Orthorhombic RuCoNiGe6 from first principles

This crystal was built from RuCoNiSi6 (Imm2; itself made from CoSi2 by substitution) by replacing Si by Ge.

How was it computed?
The geometry is from PBEsol (420 eV cutoff) under symmetry constraints. Values from the machine-learned potential PET-OMat-S and r2SCAN follow a separate relaxation.

Computing times, on virtual CPUs of a shared Intel Xeon (Granite Rapids) server
Method | k-points | One run
PBEsol | 9×9×9 | 2.5 min on 4 CPUs
r2SCAN | 9×9×9 | 3.9 min on 2 CPUs
PET-OMat-S | n/a | under 1 s on 1 CPU
One run is the wall time to compute the 9-atom cell from scratch, at fixed geometry with those k-points, plus any analysis of its bands, orbitals and charges, which differs between methods.

The density of states is a broadened average over interpolated bands, and can be 20% or more from the value at the Fermi level itself. The properties listed below are for a state with no moment on Co or Ni.

What does the calculation predict?
Property | PBEsol | PET-OMat-S | r2SCAN
Formation energy (eV/atom) | −0.184 | −0.129 | −0.060
Volume per atom (Å³) | 15.43 | 16.04 | 15.54
Bulk modulus (GPa) | n/a | 117 | n/a
Density of states at E_F (states/eV per atom) | 0.44 | n/a | 0.41

It has no band gap in PBEsol.

What is known of its stability?
At 0 K, PET-OMat-S finds no imaginary vibration in a supercell of 36 atoms.

Where are the atoms?
The crystal is orthorhombic, Imm2 (No. 44), with a = 4.006 Å, b = 5.723 Å, c = 12.112 Å. Its sites are Ge 4d (0, 0.234, 0.5025), 4d (0, 0.258, 0.1688), 4d (0, 0.255, 0.8289); Co 2a (0, 0, 0.6702); Ni 2a (0, 0, 0.3306); Ru 2a (0, 0, 0.9989).